Relaxed structures: HfRhSi

Films of HfRhSi were cut with (001), (010) or (100) faces. Each has the bulk's composition, and bare surfaces. The in-plane lattice was held at the bulk's, and all atoms relaxed.

The (001) surface of HfRhSi (Pnma), 11.1 Å film, relaxed in r2SCAN:
18
Lattice="6.4868 0 0 0 3.8998 0 0 0 23.0924" pbc="T T F"
Hf 3.09 2.925 6.685
Si 5.106 0.975 6.998
Rh 1.064 0.975 7.44
Rh 5.474 2.925 8.322
Si 1.403 2.925 8.754
Hf 3.342 0.975 9.18
Hf 0.11 0.975 10.253
Si 4.696 2.925 10.657
Rh 2.26 2.925 11.054
Rh 4.227 0.975 12.038
Si 1.791 0.975 12.435
Hf 6.377 2.925 12.839
Hf 3.145 2.925 13.912
Si 5.084 0.975 14.338
Rh 1.013 0.975 14.771
Rh 5.423 2.925 15.652
Si 1.381 2.925 16.094
Hf 3.397 0.975 16.407

The (001) surface of HfRhSi (Pnma), 11.1 Å film, relaxed in PBEsol:
18
Lattice="6.4514 0 0 0 3.885 0 0 0 23.0924" pbc="T T F"
Hf 3.063 2.914 6.718
Si 5.079 0.971 7.015
Rh 1.058 0.971 7.465
Rh 5.448 2.914 8.329
Si 1.392 2.914 8.786
Hf 3.323 0.971 9.187
Hf 0.109 0.971 10.267
Si 4.671 2.914 10.654
Rh 2.253 2.914 11.067
Rh 4.198 0.971 12.025
Si 1.78 0.971 12.439
Hf 6.343 2.914 12.826
Hf 3.128 2.914 13.905
Si 5.059 0.971 14.307
Rh 1.004 0.971 14.764
Rh 5.393 2.914 15.628
Si 1.372 2.914 16.078
Hf 3.389 0.971 16.374

The (001) surface of HfRhSi (Pnma), 11.1 Å film, relaxed in r2SCAN+SOC:
18
Lattice="6.4837 0 0 0 3.8985 0 0 0 23.0924" pbc="T T F"
Hf 3.091 2.924 6.684
Si 5.1 0.975 6.993
Rh 1.062 0.975 7.441
Rh 5.47 2.924 8.323
Si 1.404 2.924 8.754
Hf 3.344 0.975 9.181
Hf 0.113 0.975 10.252
Si 4.695 2.924 10.657
Rh 2.259 2.924 11.054
Rh 4.225 0.975 12.039
Si 1.789 0.975 12.436
Hf 6.371 2.924 12.841
Hf 3.14 2.924 13.911
Si 5.08 0.975 14.339
Rh 1.014 0.975 14.77
Rh 5.421 2.924 15.651
Si 1.384 2.924 16.1
Hf 3.393 0.975 16.409

The (010) surface of HfRhSi (Pnma), 7.8 Å film, relaxed in r2SCAN:
24
Lattice="7.4092 0 0 0 6.4868 0 0 0 18.8273" pbc="T T F"
Si 4.673 1.39 6.298
Si 6.44 4.634 6.298
Rh 6.89 2.291 6.575
Rh 4.224 5.535 6.575
Hf 2.448 3.058 6.689
Hf 1.257 6.301 6.689
Rh 3.145 1.079 8.332
Rh 0.559 4.322 8.332
Hf 5.946 0.064 8.457
Si 0.725 1.809 8.467
Hf 5.168 3.307 8.457
Si 2.979 5.052 8.467
Si 4.43 1.435 10.36
Hf 2.241 3.18 10.37
Si 6.684 4.678 10.36
Hf 1.463 6.423 10.37
Rh 6.85 2.165 10.495
Rh 4.264 5.408 10.495
Hf 6.152 0.186 12.138
Hf 4.962 3.429 12.138
Rh 3.185 0.952 12.253
Rh 0.519 4.196 12.253
Si 0.969 1.853 12.53
Si 2.736 5.096 12.53

The (010) surface of HfRhSi (Pnma), 7.8 Å film, relaxed in PBEsol:
24
Lattice="7.3715 0 0 0 6.4514 0 0 0 18.8273" pbc="T T F"
Si 4.675 1.378 6.32
Si 6.382 4.604 6.32
Rh 6.889 2.275 6.579
Rh 4.168 5.501 6.579
Hf 2.441 3.044 6.696
Hf 1.245 6.27 6.696
Rh 3.139 1.051 8.336
Rh 0.546 4.276 8.336
Hf 5.932 0.065 8.459
Si 0.74 1.791 8.487
Hf 5.125 3.29 8.459
Si 2.945 5.017 8.487
Si 4.426 1.434 10.341
Si 6.631 4.66 10.341
Hf 2.246 3.161 10.368
Hf 1.439 6.387 10.368
Rh 6.825 2.175 10.491
Rh 4.232 5.401 10.491
Hf 6.127 0.182 12.131
Hf 4.931 3.407 12.131
Rh 3.203 0.951 12.249
Rh 0.482 4.176 12.249
Si 0.989 1.848 12.507
Si 2.696 5.074 12.507

The (010) surface of HfRhSi (Pnma), 7.8 Å film, relaxed in r2SCAN+SOC:
24
Lattice="7.407 0 0 0 6.4837 0 0 0 18.8273" pbc="T T F"
Si 4.673 1.393 6.303
Si 6.438 4.635 6.303
Rh 6.895 2.292 6.574
Rh 4.216 5.534 6.574
Hf 2.444 3.058 6.69
Hf 1.26 6.3 6.69
Rh 3.146 1.075 8.336
Rh 0.557 4.317 8.336
Hf 5.948 0.066 8.456
Si 0.729 1.805 8.469
Hf 5.162 3.308 8.456
Si 2.974 5.047 8.469
Si 4.433 1.436 10.358
Hf 2.245 3.176 10.371
Si 6.678 4.678 10.358
Hf 1.459 6.418 10.371
Rh 6.85 2.167 10.492
Rh 4.261 5.409 10.492
Hf 6.147 0.184 12.138
Hf 4.963 3.426 12.138
Rh 3.191 0.95 12.253
Rh 0.512 4.192 12.253
Si 0.969 1.849 12.524
Si 2.734 5.091 12.524

The (100) surface of HfRhSi (Pnma), 12.9 Å film, relaxed in r2SCAN:
24
Lattice="3.8998 0 0 0 7.4092 0 0 0 25.6461" pbc="T T F"
Hf 0.975 5.02 6.716
Si 2.925 6.529 7.507
Rh 0.975 0.399 7.785
Si 0.975 2.786 8.062
Rh 2.925 4.184 8.614
Hf 2.925 1.414 9.423
Hf 0.975 6.014 9.712
Rh 0.975 3.199 10.574
Si 2.925 4.554 11.056
Si 0.975 0.899 11.425
Rh 2.925 6.948 11.797
Hf 2.925 2.375 12.702
Hf 0.975 5.034 12.944
Rh 0.975 0.462 13.849
Si 2.925 6.51 14.221
Si 0.975 2.855 14.59
Rh 2.925 4.21 15.072
Hf 2.925 1.395 15.934
Hf 0.975 5.995 16.223
Rh 0.975 3.225 17.032
Si 2.925 4.623 17.584
Rh 2.925 7.01 17.861
Si 0.975 0.88 18.139
Hf 2.925 2.389 18.93

The (100) surface of HfRhSi (Pnma), 12.9 Å film, relaxed in PBEsol:
24
Lattice="3.885 0 0 0 7.3715 0 0 0 25.6461" pbc="T T F"
Hf 0.971 4.982 6.754
Si 2.914 6.48 7.605
Rh 0.971 0.398 7.744
Si 0.971 2.759 8.107
Rh 2.914 4.143 8.631
Hf 2.914 1.372 9.445
Hf 0.971 6.004 9.727
Rh 0.971 3.201 10.58
Si 2.914 4.537 11.067
Si 0.971 0.893 11.403
Rh 2.914 6.901 11.825
Hf 2.914 2.353 12.697
Hf 0.971 5.019 12.949
Rh 0.971 0.471 13.821
Si 2.914 6.479 14.243
Si 0.971 2.834 14.579
Rh 2.914 4.17 15.066
Hf 2.914 1.368 15.919
Hf 0.971 6 16.201
Rh 0.971 3.229 17.015
Si 2.914 4.612 17.539
Rh 2.914 6.973 17.902
Si 0.971 0.892 18.041
Hf 2.914 2.39 18.892

The (100) surface of HfRhSi (Pnma), 12.9 Å film, relaxed in r2SCAN+SOC:
24
Lattice="3.8985 0 0 0 7.407 0 0 0 25.6461" pbc="T T F"
Hf 0.975 5.013 6.721
Si 2.924 6.524 7.511
Rh 0.975 0.394 7.78
Si 0.975 2.78 8.065
Rh 2.924 4.182 8.614
Hf 2.924 1.411 9.427
Hf 0.975 6.016 9.715
Rh 0.975 3.201 10.575
Si 2.924 4.553 11.057
Si 0.975 0.898 11.421
Rh 2.924 6.943 11.799
Hf 2.924 2.373 12.702
Hf 0.975 5.034 12.945
Rh 0.975 0.464 13.847
Si 2.924 6.509 14.225
Si 0.975 2.854 14.589
Rh 2.924 4.206 15.071
Hf 2.924 1.391 15.932
Hf 0.975 5.996 16.219
Rh 0.975 3.225 17.032
Si 2.924 4.627 17.581
Rh 2.924 7.012 17.866
Si 0.975 0.883 18.135
Hf 2.924 2.394 18.925
